Relaxed structures: In5GaN6

One point defect at a time was put into In5GaN6: N vacancy (site 3 of 6); N vacancy (site 6 of 6). The perfect cell has 36 atoms. Its lattice was held, and the atoms relaxed.

A neutral N vacancy (site 3 of 6) in In5GaN6 (P3m1), 36-atom cell, relaxed in PBE (VASP):
{"group": "P31m", "cell": {"a": 6.103, "c": 17.165}, "sites": [["Ga", "3c", 0, 0.6657, 0.0024], ["In", "1a", 0, 0, 0.1582], ["In", "1a", 0, 0, 0.4999], ["In", "1a", 0, 0, 0.8437], ["In", "2b", "1/3", "2/3", 0.1593], ["In", "2b", "1/3", "2/3", 0.5013], ["In", "2b", "1/3", "2/3", 0.8404], ["In", "3c", 0, 0.6677, 0.3296], ["In", "3c", 0, 0.6815, 0.6702], ["N", "1a", 0, 0, 0.2861], ["N", "1a", 0, 0, 0.9712], ["N", "2b", "1/3", "2/3", 0.2873], ["N", "2b", "1/3", "2/3", 0.6285], ["N", "2b", "1/3", "2/3", 0.969], ["N", "3c", 0, 0.6657, 0.1164], ["N", "3c", 0, 0.6675, 0.4584], ["N", "3c", 0, 0.6691, 0.7971]]}

A neutral N vacancy (site 6 of 6) in In5GaN6 (P3m1), 36-atom cell, relaxed in PBE (VASP):
{"group": "P31m", "cell": {"a": 6.103, "c": 17.165}, "sites": [["Ga", "1a", 0, 0, 0.0036], ["Ga", "2b", "1/3", "2/3", 0.0014], ["In", "1a", 0, 0, 0.3291], ["In", "1a", 0, 0, 0.6699], ["In", "2b", "1/3", "2/3", 0.3299], ["In", "2b", "1/3", "2/3", 0.672], ["In", "3c", 0, 0.3183, 0.8411], ["In", "3c", 0, 0.3325, 0.5002], ["In", "3c", 0, 0.3341, 0.1589], ["N", "1a", 0, 0, 0.1169], ["N", "1a", 0, 0, 0.457], ["N", "2b", "1/3", "2/3", 0.115], ["N", "2b", "1/3", "2/3", 0.4579], ["N", "2b", "1/3", "2/3", 0.7993], ["N", "3c", 0, 0.3311, 0.9694], ["N", "3c", 0, 0.3329, 0.6291], ["N", "3c", 0, 0.334, 0.2862]]}
